Relaxed structures from a DFT study of interstitial Na in MgAl2O4 (Fd-3m)

They can include metastable forms and reference structures, such as a clean host or a free molecule. Learned potentials proposed many of the starting structures, and made any amorphous part.

A periodic cell (Al24Mg12NaO48, charge +1), relaxed in r2SCAN:
85
Lattice="-8.0847 -4.0424 4.0424 -4.0424 4.0424 8.0847 -4.0424 8.0847 -4.0424" pbc="T T T"
Al -4.08 6.048 -1.974
O -5.981 6.171 -1.872
O -10.012 4.101 -0.07
O -4.183 6.173 -0.057
Al -2.02 2.027 -0.016
Al -8.058 4.035 0.046
Al -6.072 6.055 0.033
O -6.015 7.996 -0.05
O -3.913 1.954 0.068
O -6.174 4.159 0.144
O -8.013 5.928 0.163
Mg -7.045 1.002 1.047
Mg -11.276 4.958 1.183
Mg -6.976 9.224 1.168
O -3.893 0.172 1.801
O -10.245 1.947 1.94
O -2.086 1.929 1.882
O -6.184 5.961 1.944
Al -10.111 0.015 2.025
Al -2.051 0 1.989
Al -4.028 2.043 1.968
Al -6.056 4.045 2.048
O -7.975 4.158 1.959
O -8.215 -0.098 2.127
O -5.938 2.145 2.148
O -4.141 3.93 2.14
Al -8.071 6.054 2.078
O -10.023 6.192 2.066
O -8.205 8.006 2.121
O -12.32 3.886 2.224
Mg -9.11 3.051 3.065
Mg -5.058 7.091 3.05
Mg -5.853 -1.788 3.696
Na -4.173 -0.103 3.777
O -8.065 -1.905 3.921
O -9.986 -0.114 3.935
O -5.94 3.941 3.949
O -8.228 6.199 3.941
O -10.022 7.995 3.94
Al -8.115 0.045 4.043
Al -6.078 2.048 4.042
O -4.126 2.11 3.953
Al -4.031 4.043 4.036
Al -12.173 4.049 4.102
Al -10.139 6.086 4.066
Al -8.103 8.115 4.058
O -6.224 0.097 4.174
O -7.98 1.93 4.153
O -10.252 4.184 4.152
O -12.048 5.975 4.169
O -6.192 8.222 4.158
O -7.982 10.035 4.174
Mg -11.114 1.009 5.065
Mg -7.078 5.07 5.053
Mg -11.163 9.141 5.079
O -6.183 1.925 5.945
O -3.927 4.149 5.94
O -7.999 0.137 5.957
O -12.047 4.194 5.983
O -10.233 5.98 5.966
O -7.982 8.208 5.964
Al -6.109 0.047 6.105
Al -8.103 2.051 6.063
Al -10.117 4.063 6.07
Al -12.112 6.102 6.11
O -10.009 2.155 6.163
O -8.205 3.957 6.155
O -5.937 6.182 6.173
O -12.235 7.997 6.216
O -14.009 6.261 6.278
Mg -9.102 -0.986 7.071
Mg -5.057 3.04 7.053
Mg -9.11 7.097 7.078
O -8.197 2.153 7.95
O -10.007 3.958 7.954
O -12.251 6.208 8.043
Al -10.099 2.053 8.081
Al -8.09 4.065 8.067
Al -14.153 6.098 8.147
O -10.21 0.113 8.191
O -12.02 1.915 8.174
O -6.127 4.18 8.163
O -10.238 1.912 9.96
Al -12.15 2.029 10.048
Al -10.1 0.025 10.077

A periodic cell (Al24Mg12NaO48, charge -1), relaxed in r2SCAN:
85
Lattice="-8.0847 -4.0424 4.0424 -4.0424 4.0424 8.0847 -4.0424 8.0847 -4.0424" pbc="T T T"
Al -3.989 6.083 -2.013
O -5.855 6.322 -1.931
O -9.988 3.928 -0.163
O -7.862 5.951 -0.052
Al -6.018 6.056 -0.056
O -4.178 6.119 -0.132
O -5.895 8.031 -0.116
Al -2.004 2.058 -0.032
Al -8.068 4.036 -0.028
O -3.903 1.931 0.098
O -6.177 4.13 0.13
Mg -11.115 5.075 0.865
Mg -7.062 9.137 0.944
Mg -7.025 1.029 0.957
O -9.856 6.324 1.56
O -6.15 5.969 1.818
O -3.89 0.141 1.918
O -10.191 1.966 1.893
O -2.081 1.963 1.907
O -8.021 4.211 1.887
Al -8.024 6.174 1.883
Al -1.949 0.085 2.032
Al -4.021 2.062 1.992
Al -6.063 4.083 1.986
O -8.168 -0.094 2.08
O -5.947 2.187 2.086
O -4.126 3.968 2.104
O -8.156 8.069 2.065
O -12.116 4.032 2.184
Mg -5.058 -0.996 3.041
Mg -9.058 2.985 3.013
Mg -5.159 6.976 3.106
Na -9.971 5.451 3.373
O -10.101 8.131 3.675
O -7.99 6.245 3.761
O -8.2 -1.88 3.869
O -9.958 -0.082 3.905
O -4.143 2.173 3.884
O -5.952 3.985 3.888
Al -8.066 0.036 3.989
O -6.171 0.229 4.007
Al -6.069 2.085 3.983
Al -4.025 4.053 4.015
Al -8.116 8.071 4.047
O -7.964 1.938 4.135
Al -12.097 3.958 4.119
O -6.16 8.242 4.141
O -7.987 10.027 4.169
O -10.285 3.705 4.324
O -11.939 5.97 4.323
Mg -11.062 1.056 5.032
Mg -7.121 5.088 5.027
Al -10.463 7.025 5.077
Mg -11.082 9.309 5.162
Al -6.022 0.035 5.894
O -7.955 0.108 5.87
O -6.165 1.975 5.862
O -3.93 4.137 5.939
O -12.131 4.004 6.014
Al -14.15 8.048 6.048
O -7.816 8.257 5.997
Al -8.053 2.014 6.058
Al -10.134 3.91 6.132
O -5.937 6.182 6.135
O -12.242 7.911 6.124
O -8.196 3.931 6.184
Al -12.277 5.822 6.232
O -14.084 6.141 6.195
O -9.949 2.03 6.273
O -10.401 5.706 6.35
Mg -8.986 -1.006 7.096
Mg -5.067 3.018 7.052
Mg -9.039 7.154 7.056
O -8.136 2.146 7.98
O -12.32 6.168 8.049
Al -10.056 1.977 8.125
O -9.96 3.838 8.061
Al -8.064 4.057 8.088
Al -14.196 6.082 8.112
O -10.187 0.068 8.205
O -11.99 1.89 8.2
O -6.129 4.192 8.193
O -10.189 1.875 10.009
Al -12.119 2.016 10.079
Al -14.096 4.073 10.074

A periodic cell (Al24Mg12NaO48, atomic moments summing to 0.5 μB), relaxed in r2SCAN:
85
Lattice="-8.0847 -4.0424 4.0424 -4.0424 4.0424 8.0847 -4.0424 8.0847 -4.0424" pbc="T T T"
Al -3.995 6.071 -2.029
O -5.843 6.313 -1.913
O -9.945 3.939 -0.176
O -4.173 6.1 -0.147
O -5.886 8.021 -0.11
Al -2 2.042 -0.033
Al -8.049 4.044 -0.011
O -7.871 5.948 -0.038
Al -6.016 6.054 -0.042
O -3.907 1.922 0.095
O -6.171 4.122 0.121
Mg -11.084 5.07 0.902
Mg -7.059 9.13 0.947
Mg -7.039 1.011 0.995
O -9.855 6.301 1.667
O -6.146 5.958 1.824
O -3.898 0.113 1.905
O -10.201 1.932 1.894
O -2.098 1.945 1.897
O -8.001 4.194 1.893
Al -8.023 6.154 1.917
Al -1.949 0.081 2.027
Al -4.027 2.046 1.997
Al -6.052 4.064 1.995
O -8.174 -0.108 2.093
O -5.944 2.166 2.093
O -4.128 3.955 2.103
O -8.161 8.072 2.081
O -12.13 4.012 2.17
Mg -9.063 2.979 3.008
Mg -5.064 -0.991 3.053
Mg -5.141 6.963 3.1
Na -9.917 5.559 3.565
O -7.949 6.274 3.801
O -10.058 8.117 3.798
O -8.189 -1.9 3.886
O -9.977 -0.098 3.898
O -4.139 2.156 3.89
O -5.941 3.965 3.896
Al -8.07 0.016 4.001
O -6.174 0.205 4.046
Al -6.062 2.065 3.998
Al -4.025 4.042 4.013
Al -8.049 8.097 3.998
O -7.964 1.92 4.137
Al -12.087 3.943 4.084
O -6.125 8.254 4.129
O -7.966 10.038 4.155
O -10.289 3.72 4.282
O -11.993 6.002 4.32
Mg -11.071 1.041 5.03
Mg -7.085 5.072 5.021
Al -10.735 7.158 5.118
Mg -11.139 9.474 5.164
Al -6.028 0.02 5.944
O -7.948 0.1 5.9
O -6.169 1.949 5.893
O -3.914 4.141 5.94
O -7.894 8.201 5.92
Al -8.064 2.015 6.041
O -12.091 3.996 6.006
Al -10.114 3.921 6.084
O -5.936 6.173 6.14
O -12.181 7.94 6.066
O -9.961 2.041 6.243
O -8.2 3.944 6.155
Al -12.299 5.755 6.23
O -10.323 5.79 6.182
O -14.07 6.152 6.194
Mg -5.056 3.027 7.044
Mg -9.039 -1.009 7.068
Mg -9.044 7.123 7.077
O -8.177 2.176 7.94
O -9.987 3.89 8
O -12.274 6.168 8.011
Al -10.081 1.999 8.096
Al -8.078 4.075 8.062
Al -14.177 6.093 8.114
O -10.191 0.078 8.196
O -11.991 1.887 8.203
O -6.141 4.173 8.185
O -10.172 1.885 9.991
Al -10.105 -0.024 10.072
Al -12.115 2.014 10.088
Al -14.115 4.048 10.071

A periodic cell (Al52Mg26NaO104, charge +1), relaxed in r2SCAN:
183
Lattice="12.1271 4.0424 0 4.0424 0 12.1271 0 -12.1271 4.0424" pbc="T T T"
Al 6.063 2.017 0.003
Mg 9.089 1.02 1.025
O 1.912 -2.117 1.936
O 9.997 -2.132 1.916
O 4.159 0.115 1.931
O 12.244 0.132 1.934
Al 2.037 -4.027 2.032
Al 8.09 -2.026 2.028
Al 6.069 -0.002 2.032
Al 12.129 2.027 2.036
O 3.956 -4.146 2.127
O 6.187 -1.915 2.138
O 7.983 -0.113 2.143
O 10.198 2.144 2.167
Mg 7.075 -5.051 3.014
Mg 3.053 -1.019 3.043
Mg 11.109 -0.995 3.024
O 6.171 -8.201 3.924
O 12.013 -5.96 3.915
O 3.96 -5.946 3.922
O 10.21 -4.155 3.91
O 2.156 -4.14 3.929
O 7.993 -1.926 3.945
O 6.186 -0.118 3.944
Al 8.077 -8.097 4.02
Al 2.044 -6.054 4.019
Al 10.113 -6.057 4.033
Al 4.062 -4.044 4.042
Al 12.134 -4.039 4.024
O 11.988 2.145 3.962
O 1.956 -7.957 4.101
O 9.987 -7.989 4.13
O 8.18 -6.186 4.127
O 12.264 -2.094 4.1
Al 6.083 -2.031 4.054
Al 8.091 -0.014 4.051
Al 10.088 2.021 4.063
O 4.157 -10.214 4.165
O 5.972 -3.943 4.161
O 4.174 -2.137 4.162
O 1.922 0.102 4.158
O 9.997 0.115 4.166
O 8.191 1.921 4.179
Mg 13.144 1.001 5.049
Mg 0.986 -11.089 5.08
Mg 5.055 -7.08 5.051
Mg 9.124 -3.063 5.078
Mg 5.046 0.991 5.054
O 12.297 -3.881 5.836
O 8.176 -7.997 5.934
O 9.963 -6.209 5.911
O 1.947 -6.149 5.927
O 5.955 -10.218 5.962
Al 2.041 -8.068 5.999
Al 10.09 -8.115 6.009
Al 8.056 -6.085 6.007
O 4.175 -3.944 5.96
O 5.966 -2.147 5.97
Al 12.152 -2.011 5.998
O 8.203 0.092 5.966
O 9.984 1.92 5.966
Al 4.049 -10.103 6.071
Al 6.072 -4.053 6.068
Al 4.053 -2.035 6.069
Al 2.036 -0.023 6.075
Al 10.117 -0.005 6.071
Al 8.056 1.97 6.102
O 2.14 -9.982 6.187
O 3.936 -8.185 6.192
O 12.002 -8.2 6.19
O 6.186 -5.981 6.205
O 7.971 -4.174 6.186
O 2.138 -1.93 6.175
O 10.234 -1.913 6.183
O 3.935 -0.126 6.18
O 12.03 -0.117 6.182
Mg 7.068 -9.105 7.08
Mg 3.052 -5.054 7.077
Mg 7.069 -1.012 7.083
Mg 10.32 -5.858 7.725
Na 12.008 -4.165 7.801
O 3.934 -9.984 7.991
O 2.103 -8.173 8.001
O 10.193 -8.069 7.988
O 8.101 -5.981 7.984
O 6.192 -4.188 8
O 12.044 -1.951 7.994
O 3.938 -1.928 7.979
O 10.234 -0.12 7.984
Al 2.044 -10.121 8.085
Al 4.036 -8.075 8.098
Al 12.156 -8.114 8.098
Al 6.07 -6.087 8.105
Al 8.061 -4.02 8.097
Al 10.095 -2.007 8.082
Al 4.044 -0.017 8.096
Al 12.15 -0.021 8.095
Al 14.157 2.005 8.088
O 5.967 -7.982 8.224
O 4.16 -6.17 8.224
O 12.21 -6.218 8.215
O 9.955 -3.967 8.214
O 8.193 -2.129 8.204
O 5.95 0.089 8.211
O 14.057 0.09 8.214
O 12.249 1.886 8.201
Mg 5.072 -3.028 9.102
Mg 9.101 0.988 9.111
Mg 13.26 -2.913 9.237
Mg 8.958 -7.211 9.268
O 4.139 -7.964 10.014
O 12.248 -7.997 10.013
O 5.99 -6.192 10.013
O 14.045 -6.183 9.997
O 8.18 -3.925 10.015
O 9.996 -2.131 9.996
O 4.15 0.097 10.001
O 12.257 0.091 10.006
O 14.045 1.912 10.001
Al 6.023 -8.123 10.147
Al 12.16 -6.098 10.135
Al 4.088 -6.038 10.144
O 10.212 -5.963 10.124
Al 10.078 -4.017 10.135
Al 8.074 -2.01 10.127
Al 6.057 -0.002 10.126
Al 14.18 0.032 10.136
Al 12.13 2.006 10.106
O 6.143 -10.034 10.242
O 3.97 -4.129 10.245
O 12.027 -4.147 10.175
O 6.174 -1.907 10.236
O 7.974 -0.112 10.235
O 10.218 2.121 10.213
O 7.9 -8.281 10.296
O 14.332 -1.849 10.287
Mg 3.041 -9.11 11.133
Mg 11.132 -9.123 11.135
Mg 7.063 -5.038 11.149
Mg 11.113 -1.001 11.126
Mg 15.168 3.026 11.117
O 14.258 -8.211 12.019
O 12.008 -5.959 11.996
O 10.217 -4.169 11.998
O 7.98 -1.904 12.035
O 6.17 -0.098 12.042
O 12.016 2.122 12.012
O 7.959 -10.035 12.053
O 6.147 -8.221 12.054
Al 10.101 -6.08 12.126
O 3.967 -5.933 12.052
Al 12.137 -4.034 12.12
O 14.279 -0.083 12.051
Al 8.082 0.006 12.146
O 4.143 -10.238 12.247
Al 6.048 -10.134 12.152
Al 8.058 -8.121 12.171
O 9.988 -7.985 12.214
O 8.202 -6.191 12.216
Al 4.06 -4.022 12.155
O 14.041 -3.923 12.222
O 12.247 -2.128 12.226
Al 6.065 -2.002 12.151
Al 14.176 -1.997 12.166
O 9.997 0.109 12.249
O 5.963 -3.908 12.26
O 4.153 -2.115 12.262
Mg 13.137 -7.085 13.134
Mg 9.11 -3.027 13.139
Mg 5.061 -7.073 13.17
O 8.204 -7.978 14.04
O 10.005 -6.181 14.021
O 12.234 -3.935 14.018
O 5.947 -10.231 14.05
Al 10.109 -8.095 14.143
Al 8.099 -6.057 14.145
Al 14.148 -4.049 14.145
Al 4.036 -10.118 14.152
O 3.926 -8.203 14.248
O 12.012 -8.208 14.242
O 14.249 -5.959 14.245
O 6.201 -5.935 14.243
Mg 7.088 -9.116 15.146

A periodic cell (Al24Mg12NaO48, charge +1), relaxed in r2SCAN:
85
Lattice="-8.0847 -4.0424 4.0424 -4.0424 4.0424 8.0847 -4.0424 8.0847 -4.0424" pbc="T T T"
Al -2.032 4.053 -2.009
Al -4.037 6.098 -1.995
O -5.953 6.209 -1.879
O -9.988 4.004 -0.076
O -4.157 6.217 -0.082
O -5.972 8.043 -0.055
Al -2.046 2.011 -0.004
Al -8.082 4.084 0.023
Al -6.04 6.074 0.024
O -3.959 1.893 0.118
O -6.171 4.187 0.128
O -8.004 5.996 0.1
Mg -7.08 1.005 1.026
Mg -11.13 5.086 1.045
Mg -6.9 9.31 1.195
O -3.987 0.065 1.931
O -2.161 1.899 1.912
O -7.979 4.187 1.933
O -6.188 5.98 1.919
Al -2.012 0.012 2.013
O -10.214 1.938 1.953
Al -4.064 2.035 2.001
Al -6.074 4.053 2.032
O -8.209 -0.133 2.124
O -5.959 2.129 2.147
O -4.169 3.922 2.131
Al -8.082 6.073 2.065
O -8.159 8.047 2.134
O -12.247 3.97 2.166
O -9.984 6.21 2.151
Mg -5.232 -1.208 2.861
Mg -5.066 7.103 3.039
Mg -9.094 3.06 3.059
O -8.215 -1.933 3.918
O -10.016 -0.124 3.937
O -5.975 3.921 3.937
O -8.187 6.218 3.948
O -9.982 8.013 3.94
Al -8.104 -0.022 4.031
Al -6.105 2.033 4.042
O -4.14 2.112 3.966
Al -4.064 4.026 4.041
Na -4.057 0.011 4.056
O -6.176 0.064 4.119
O -7.99 1.891 4.146
Al -12.126 4.087 4.074
Al -10.1 6.098 4.068
Al -8.073 8.131 4.062
O -10.216 4.189 4.169
O -12.016 5.999 4.188
O -6.165 8.242 4.168
O -7.958 10.042 4.175
Mg -11.137 1.006 5.047
Mg -7.101 5.048 5.052
Mg -11.101 9.128 5.059
O -7.982 0.096 5.941
O -6.195 1.9 5.944
O -3.964 4.105 5.948
O -12.021 4.2 5.982
O -10.193 5.982 5.976
O -7.978 8.232 5.973
Al -6.091 0.013 6.092
Al -8.109 2.01 6.058
Al -10.114 4.054 6.073
Al -12.066 6.124 6.117
O -10.017 2.128 6.154
O -8.21 3.919 6.176
O -5.995 6.169 6.172
O -12.223 8.047 6.202
O -13.935 6.271 6.297
Mg -9.101 -1.018 7.06
Mg -5.085 3.023 7.089
Mg -9.087 7.103 7.096
Al -10.158 1.986 8.027
O -8.23 2.111 7.975
O -10.023 3.91 7.981
O -12.2 6.231 8.031
Al -8.115 4.022 8.086
O -10.242 0.063 8.184
O -12.073 1.878 8.16
O -6.207 4.138 8.207
Al -14.115 6.123 8.165
O -10.339 1.838 9.895
Al -10.116 0.012 10.117
Al -12.206 1.985 10.075

A periodic cell (Al24Mg12NaO48, charge +1), relaxed in HSE06:
85
Lattice="-8.0847 -4.0424 4.0424 -4.0424 4.0424 8.0847 -4.0424 8.0847 -4.0424" pbc="T T T"
Al -4.081 6.047 -1.975
O -5.982 6.174 -1.872
O -10.017 4.099 -0.068
O -4.179 6.173 -0.059
O -6.02 7.998 -0.051
Al -2.018 2.026 -0.014
Al -8.066 4.039 0.049
Al -6.067 6.057 0.033
O -3.911 1.959 0.065
O -6.18 4.162 0.142
O -8.01 5.933 0.158
Mg -7.045 1.004 1.048
Mg -11.279 4.953 1.186
Mg -6.972 9.23 1.172
O -3.891 0.172 1.803
O -10.246 1.942 1.943
O -2.085 1.932 1.881
O -6.188 5.962 1.942
Al -10.108 0.013 2.024
Al -2.052 0.004 1.986
Al -4.025 2.041 1.965
Al -6.057 4.047 2.047
O -7.972 4.156 1.961
O -8.212 -0.1 2.132
O -4.143 3.927 2.142
Al -8.075 6.05 2.074
O -10.025 6.193 2.063
O -8.206 8.004 2.114
O -5.936 2.147 2.151
O -12.323 3.883 2.228
Mg -9.113 3.053 3.065
Mg -5.059 7.09 3.051
Mg -5.855 -1.792 3.693
Na -4.178 -0.107 3.763
O -8.064 -1.904 3.922
O -9.98 -0.114 3.934
O -4.127 2.106 3.95
O -5.942 3.939 3.947
O -8.23 6.197 3.938
O -10.02 7.993 3.936
Al -8.108 0.045 4.049
Al -6.079 2.048 4.046
Al -4.033 4.04 4.037
Al -12.179 4.049 4.105
Al -10.141 6.085 4.063
Al -8.101 8.113 4.051
O -6.217 0.096 4.17
O -7.98 1.931 4.152
O -10.258 4.184 4.155
O -12.048 5.973 4.172
O -6.192 8.224 4.159
O -7.98 10.029 4.176
Mg -11.112 1.007 5.067
Mg -7.079 5.07 5.053
Mg -11.163 9.139 5.077
O -6.182 1.925 5.947
O -3.929 4.148 5.937
O -8 0.139 5.962
O -12.046 4.195 5.984
O -10.231 5.98 5.963
O -7.98 8.208 5.958
Al -6.112 0.047 6.101
Al -8.101 2.049 6.063
Al -10.117 4.064 6.071
Al -12.108 6.102 6.11
O -10.007 2.157 6.163
O -8.206 3.955 6.16
O -5.937 6.182 6.175
O -12.237 7.997 6.216
O -14.005 6.263 6.282
Mg -9.104 -0.985 7.076
Mg -5.052 3.04 7.055
Mg -9.11 7.1 7.076
O -8.199 2.157 7.951
O -10.004 3.958 7.955
O -12.252 6.211 8.042
Al -10.1 2.055 8.078
Al -8.087 4.07 8.071
O -10.213 0.116 8.198
O -12.02 1.912 8.177
O -6.125 4.18 8.162
Al -14.153 6.099 8.151
O -10.238 1.914 9.955
Al -10.104 0.028 10.083
Al -12.151 2.026 10.051

A periodic cell (Al24Mg12NaO48, net moment 1 μB), relaxed in HSE06:
85
Lattice="-8.0847 -4.0424 4.0424 -4.0424 4.0424 8.0847 -4.0424 8.0847 -4.0424" pbc="T T T"
Al -4.081 6.047 -1.973
O -5.984 6.173 -1.868
O -10.008 4.106 -0.075
O -4.186 6.173 -0.056
O -6.019 7.993 -0.053
Al -2.017 2.025 -0.014
Al -8.061 4.037 0.048
Al -6.072 6.055 0.034
O -3.913 1.954 0.067
O -6.177 4.159 0.146
O -8.009 5.929 0.161
Mg -7.047 1.003 1.045
Mg -11.277 4.952 1.19
Mg -6.97 9.23 1.172
O -3.891 0.175 1.797
O -10.245 1.939 1.944
O -2.092 1.931 1.878
O -6.186 5.956 1.943
Al -10.111 0.013 2.026
Al -2.05 0.002 1.987
Al -4.027 2.045 1.967
Al -6.057 4.045 2.048
O -7.968 4.157 1.959
O -8.213 -0.1 2.13
O -5.936 2.145 2.148
O -4.143 3.931 2.141
Al -8.073 6.053 2.076
O -10.019 6.197 2.062
O -8.207 8.005 2.118
O -12.325 3.883 2.23
Mg -5.063 7.092 3.049
Mg -9.115 3.054 3.062
Mg -5.856 -1.792 3.697
Na -4.176 -0.105 3.768
O -8.065 -1.903 3.918
O -9.984 -0.116 3.935
O -4.13 2.109 3.948
O -5.938 3.939 3.947
O -8.23 6.199 3.939
O -10.02 7.994 3.937
Al -8.115 0.044 4.044
Al -6.078 2.049 4.042
Al -4.03 4.042 4.035
Al -12.176 4.05 4.104
Al -10.141 6.084 4.063
Al -8.102 8.115 4.056
O -6.225 0.101 4.17
O -7.979 1.93 4.151
O -10.253 4.182 4.161
O -12.047 5.973 4.175
O -6.192 8.221 4.164
O -7.983 10.03 4.179
Mg -11.112 1.011 5.065
Mg -7.078 5.072 5.051
Mg -11.16 9.139 5.077
O -6.188 1.926 5.942
O -3.929 4.151 5.934
O -7.999 0.143 5.955
O -12.041 4.192 5.985
O -10.232 5.977 5.966
O -7.981 8.206 5.964
Al -6.109 0.046 6.103
Al -8.103 2.053 6.064
Al -10.116 4.063 6.072
Al -12.111 6.101 6.111
O -10.006 2.156 6.166
O -8.205 3.957 6.157
O -5.936 6.181 6.176
O -12.235 7.999 6.218
O -14.005 6.265 6.283
Mg -9.1 -0.991 7.071
Mg -5.051 3.037 7.054
Mg -9.113 7.098 7.077
O -8.199 2.156 7.952
O -10.002 3.957 7.956
O -12.251 6.211 8.043
Al -10.099 2.053 8.08
Al -8.087 4.066 8.066
O -10.211 0.116 8.191
O -12.02 1.915 8.174
O -6.132 4.179 8.161
Al -14.155 6.099 8.151
O -10.238 1.914 9.957
Al -12.151 2.027 10.048
Al -10.101 0.025 10.078

A periodic cell (Al24Mg12NaO48, charge -1), relaxed in HSE06:
85
Lattice="-8.0847 -4.0424 4.0424 -4.0424 4.0424 8.0847 -4.0424 8.0847 -4.0424" pbc="T T T"
Al -3.988 6.084 -2.013
O -5.857 6.322 -1.929
O -9.988 3.927 -0.165
Al -6.021 6.056 -0.055
O -4.182 6.119 -0.133
O -5.897 8.03 -0.119
Al -2.003 2.057 -0.032
Al -8.069 4.039 -0.027
O -7.862 5.953 -0.048
O -3.9 1.931 0.102
O -6.178 4.131 0.131
Mg -11.114 5.073 0.864
Mg -7.06 9.138 0.945
Mg -7.027 1.028 0.96
O -9.854 6.319 1.565
O -6.149 5.966 1.818
O -3.891 0.144 1.916
O -10.191 1.966 1.892
O -2.081 1.965 1.905
O -8.02 4.211 1.887
Al -8.021 6.175 1.884
Al -1.95 0.088 2.032
Al -4.019 2.063 1.994
Al -6.063 4.081 1.987
O -8.171 -0.094 2.083
O -5.945 2.186 2.087
O -4.127 3.968 2.106
O -8.157 8.069 2.063
O -12.118 4.03 2.185
Mg -5.058 -0.995 3.04
Mg -9.057 2.979 3.014
Mg -5.162 6.977 3.108
Na -9.966 5.445 3.368
O -10.103 8.125 3.672
O -7.993 6.247 3.765
O -8.199 -1.882 3.869
O -9.956 -0.083 3.905
O -4.144 2.173 3.886
O -5.95 3.984 3.889
Al -8.067 0.033 3.99
O -6.172 0.23 4.009
Al -6.068 2.085 3.983
Al -4.025 4.053 4.015
Al -8.11 8.07 4.046
O -7.963 1.934 4.135
Al -12.102 3.957 4.119
O -6.159 8.245 4.144
O -7.989 10.023 4.17
O -10.289 3.709 4.322
O -11.934 5.974 4.324
Mg -11.063 1.054 5.031
Mg -7.116 5.087 5.027
Al -10.465 7.019 5.07
Mg -11.082 9.317 5.156
Al -6.023 0.03 5.893
O -7.956 0.108 5.868
O -6.165 1.972 5.863
O -3.926 4.138 5.939
O -12.136 4.004 6.011
Al -14.144 8.05 6.046
O -7.819 8.258 5.999
Al -8.051 2.013 6.056
Al -10.134 3.91 6.129
O -5.937 6.181 6.138
O -12.237 7.917 6.128
O -8.197 3.931 6.184
Al -12.277 5.824 6.232
O -14.083 6.144 6.197
O -9.949 2.031 6.272
O -10.402 5.704 6.344
Mg -8.989 -1.005 7.097
Mg -5.065 3.019 7.051
Mg -9.037 7.156 7.064
O -8.139 2.151 7.976
O -12.318 6.169 8.048
Al -10.057 1.979 8.126
O -9.961 3.84 8.056
Al -8.063 4.059 8.088
Al -14.195 6.081 8.113
O -10.187 0.072 8.204
O -11.993 1.89 8.201
O -6.13 4.192 8.192
O -10.192 1.877 10.009
Al -12.12 2.016 10.079
Al -14.098 4.072 10.075

A periodic cell (Al24Mg12NaO48, net moment 1 μB), relaxed in HSE06:
85
Lattice="-8.0847 -4.0424 4.0424 -4.0424 4.0424 8.0847 -4.0424 8.0847 -4.0424" pbc="T T T"
Al -3.994 6.072 -2.03
O -5.844 6.317 -1.916
O -9.941 3.938 -0.18
O -4.175 6.097 -0.148
O -5.888 8.019 -0.111
Al -1.997 2.041 -0.033
Al -8.048 4.044 -0.01
O -7.869 5.946 -0.037
Al -6.018 6.054 -0.042
O -3.903 1.922 0.097
O -6.171 4.122 0.122
Mg -11.081 5.07 0.902
Mg -7.059 9.129 0.948
Mg -7.039 1.011 0.996
O -9.853 6.299 1.673
O -6.146 5.955 1.822
O -3.897 0.117 1.902
O -10.201 1.931 1.893
O -2.097 1.948 1.896
O -7.999 4.192 1.892
Al -8.021 6.151 1.917
Al -1.949 0.085 2.027
Al -4.025 2.046 1.998
Al -6.054 4.061 1.996
O -8.176 -0.108 2.096
O -5.941 2.165 2.095
O -4.128 3.953 2.105
O -8.162 8.069 2.083
O -12.131 4.012 2.169
Mg -9.063 2.977 3.009
Mg -5.061 -0.99 3.051
Mg -5.146 6.963 3.102
Na -9.915 5.559 3.568
O -7.947 6.272 3.8
O -10.059 8.113 3.802
O -8.187 -1.898 3.886
O -9.973 -0.099 3.899
O -4.139 2.157 3.891
O -5.939 3.961 3.897
Al -8.068 0.017 4.003
O -6.172 0.204 4.048
Al -6.061 2.062 3.999
Al -4.024 4.043 4.014
Al -8.045 8.09 3.998
O -7.962 1.919 4.137
Al -12.092 3.938 4.08
O -6.126 8.257 4.131
O -7.968 10.032 4.155
O -10.295 3.724 4.282
O -12 6.003 4.324
Mg -11.071 1.038 5.031
Mg -7.079 5.073 5.021
Al -10.746 7.153 5.109
Mg -11.136 9.485 5.156
Al -6.03 0.017 5.945
O -7.949 0.101 5.901
O -6.168 1.947 5.895
O -3.912 4.141 5.94
O -7.896 8.202 5.921
Al -8.062 2.016 6.039
O -12.094 3.993 6.003
Al -10.114 3.923 6.084
O -5.933 6.173 6.143
O -12.177 7.944 6.063
O -9.96 2.043 6.244
O -8.2 3.944 6.153
Al -12.306 5.749 6.229
O -10.325 5.796 6.175
O -14.072 6.153 6.196
Mg -5.054 3.029 7.044
Mg -9.041 -1.008 7.07
Mg -9.039 7.124 7.084
O -8.18 2.181 7.937
O -9.986 3.892 7.997
O -12.274 6.167 8.008
Al -10.084 2.002 8.096
Al -8.077 4.078 8.061
Al -14.178 6.093 8.114
O -10.191 0.082 8.196
O -11.994 1.888 8.204
O -6.142 4.174 8.185
O -10.174 1.887 9.99
Al -10.103 -0.022 10.07
Al -12.114 2.015 10.089
Al -14.116 4.047 10.072
